Relaxed structures: B2NP

A uniaxial stress strained B2NP along [1-100]. Positive strain is tensile. Indices refer to the conventional cell of the ordered crystal (P3m1). The atoms and the rest of the lattice relaxed, so that the only stress is the imposed one.

B2NP (P3m1), relaxed in BLYP (VASP):
{"group": "P3m1", "cell": {"a": 2.932, "c": 4.895}, "sites": [["B", "1a", 0, 0, 0.9641], ["B", "1c", "2/3", "1/3", 0.5289], ["N", "1a", 0, 0, 0.6338], ["P", "1c", "2/3", "1/3", 0.1231]]}

B2NP (P3m1), -1% uniaxial strain along [1-100], relaxed in PBEsol (Quantum ESPRESSO):
{"group": "Cm", "cell": {"a": 4.932, "b": 2.881, "c": 4.857, "beta": 90.06}, "sites": [["B", "2a", 0, 0, 0.9597], ["B", "2a", 0.1681, 0.5, 0.5323], ["N", "2a", 0.4997, 0.5, 0.6322], ["P", "2a", 0.1655, 0.5, 0.1257]]}

B2NP (P3m1), -1% uniaxial strain along [1-100], relaxed in BLYP (VASP):
{"group": "Cm", "cell": {"a": 5.028, "b": 2.94, "c": 4.898, "beta": 90.15}, "sites": [["B", "2a", 0.169, 0.5, 0.5291], ["B", "2a", 0.4998, 0.5, 0.9638], ["N", "2a", 0.499, 0.5, 0.6338], ["P", "2a", 0.1656, 0.5, 0.1234]]}

B2NP (P3m1), -1% uniaxial strain along [1-100], relaxed in LDA (SIESTA):
{"group": "Cm", "cell": {"a": 4.908, "b": 2.867, "c": 4.842, "beta": 90.05}, "sites": [["B", "2a", 0.0001, 0, 0.9585], ["B", "2a", 0.1678, 0.5, 0.5331], ["N", "2a", 0.4998, 0.5, 0.632], ["P", "2a", 0.1655, 0.5, 0.1263]]}

B2NP (P3m1), -0.5% uniaxial strain along [1-100], relaxed in PBEsol (Quantum ESPRESSO):
{"group": "Cm", "cell": {"a": 4.956, "b": 2.879, "c": 4.855, "beta": 90.03}, "sites": [["B", "2a", 0, 0, 0.9599], ["B", "2a", 0.1674, 0.5, 0.5323], ["N", "2a", 0.4998, 0.5, 0.6323], ["P", "2a", 0.1661, 0.5, 0.1256]]}

B2NP (P3m1), -0.5% uniaxial strain along [1-100], relaxed in BLYP (VASP):
{"group": "Cm", "cell": {"a": 5.053, "b": 2.936, "c": 4.896, "beta": 90.08}, "sites": [["B", "2a", 0.1679, 0.5, 0.529], ["B", "2a", 0.4999, 0.5, 0.964], ["N", "2a", 0.4994, 0.5, 0.6338], ["P", "2a", 0.1661, 0.5, 0.1232]]}

B2NP (P3m1), -0.5% uniaxial strain along [1-100], relaxed in LDA (SIESTA):
{"group": "Cm", "cell": {"a": 4.933, "b": 2.865, "c": 4.84, "beta": 90.03}, "sites": [["B", "2a", 0, 0, 0.9589], ["B", "2a", 0.1673, 0.5, 0.5331], ["N", "2a", 0.4999, 0.5, 0.632], ["P", "2a", 0.1661, 0.5, 0.1261]]}

B2NP (P3m1), +0.5% uniaxial strain along [1-100], relaxed in PBEsol (Quantum ESPRESSO):
{"group": "Cm", "cell": {"a": 5.006, "b": 2.873, "c": 4.851, "beta": 90.04}, "sites": [["B", "2a", 0.3342, 0, 0.5321], ["B", "2a", 0.5, 0.5, 0.9603], ["N", "2a", 0.4997, 0.5, 0.6323], ["P", "2a", 0.3328, 0, 0.1253]]}

B2NP (P3m1), +0.5% uniaxial strain along [1-100], relaxed in BLYP (VASP):
{"group": "Cm", "cell": {"a": 5.104, "b": 2.928, "c": 4.894, "beta": 90.09}, "sites": [["B", "2a", 0.3348, 0, 0.5288], ["B", "2a", 0.4998, 0.5, 0.9643], ["N", "2a", 0.4993, 0.5, 0.6339], ["P", "2a", 0.3328, 0, 0.123]]}

B2NP (P3m1), +0.5% uniaxial strain along [1-100], relaxed in LDA (SIESTA):
{"group": "Cm", "cell": {"a": 4.982, "b": 2.86, "c": 4.837, "beta": 90.03}, "sites": [["B", "2a", 0, 0, 0.9593], ["B", "2a", 0.334, 0, 0.5329], ["N", "2a", 0.4998, 0.5, 0.6321], ["P", "2a", 0.3328, 0, 0.1258]]}

B2NP (P3m1), +1% uniaxial strain along [1-100], relaxed in PBEsol (Quantum ESPRESSO):
{"group": "Cm", "cell": {"a": 5.031, "b": 2.87, "c": 4.849, "beta": 90.09}, "sites": [["B", "2a", 0.3351, 0, 0.532], ["B", "2a", 0.5, 0.5, 0.9605], ["N", "2a", 0.4994, 0.5, 0.6324], ["P", "2a", 0.3322, 0, 0.1251]]}

B2NP (P3m1), +1% uniaxial strain along [1-100], relaxed in BLYP (VASP):
{"group": "Cm", "cell": {"a": 5.129, "b": 2.923, "c": 4.893, "beta": 90.21}, "sites": [["B", "2a", 0.3366, 0, 0.5287], ["B", "2a", 0.4996, 0.5, 0.9644], ["N", "2a", 0.4983, 0.5, 0.634], ["P", "2a", 0.3322, 0, 0.1229]]}

B2NP (P3m1), +1% uniaxial strain along [1-100], relaxed in r2SCAN (VASP):
{"group": "Cm", "cell": {"a": 5.056, "b": 2.884, "c": 4.854, "beta": 90.12}, "sites": [["B", "2a", 0.3356, 0, 0.5302], ["B", "2a", 0.4998, 0.5, 0.9629], ["N", "2a", 0.499, 0.5, 0.633], ["P", "2a", 0.3322, 0, 0.124]]}

B2NP (P3m1), +1% uniaxial strain along [1-100], relaxed in LDA (SIESTA):
{"group": "Cm", "cell": {"a": 5.007, "b": 2.857, "c": 4.835, "beta": 90.07}, "sites": [["B", "2a", 0, 0, 0.9595], ["B", "2a", 0.3348, 0, 0.5328], ["N", "2a", 0.4996, 0.5, 0.6321], ["P", "2a", 0.3322, 0, 0.1256]]}

B2NP (P3m1), +1% uniaxial strain along [1-100], other dimensions held, relaxed in PBEsol (Quantum ESPRESSO):
{"group": "Cm", "cell": {"a": 5.031, "b": 2.876, "c": 4.853, "beta": 90.0}, "sites": [["B", "2a", 0, 0, 0.0394], ["B", "2a", 0.3348, 0, 0.4681], ["N", "2a", 0.4995, 0.5, 0.3676], ["P", "2a", 0.3324, 0, 0.8749]]}

B2NP (P3m1), +1% uniaxial strain along [1-100], other dimensions held, relaxed in BLYP (VASP):
{"group": "Cm", "cell": {"a": 5.129, "b": 2.932, "c": 4.895, "beta": 90.0}, "sites": [["B", "2a", 0.3356, 0, 0.4714], ["B", "2a", 0.4998, 0.5, 0.0355], ["N", "2a", 0.4988, 0.5, 0.3659], ["P", "2a", 0.3324, 0, 0.8772]]}

B2NP (P3m1), +1% uniaxial strain along [1-100], other dimensions held, relaxed in LDA (SIESTA):
{"group": "Cm", "cell": {"a": 5.007, "b": 2.862, "c": 4.838, "beta": 90.0}, "sites": [["B", "2a", 0.0001, 0, 0.0404], ["B", "2a", 0.3346, 0, 0.4673], ["N", "2a", 0.4996, 0.5, 0.3678], ["P", "2a", 0.3324, 0, 0.8745]]}
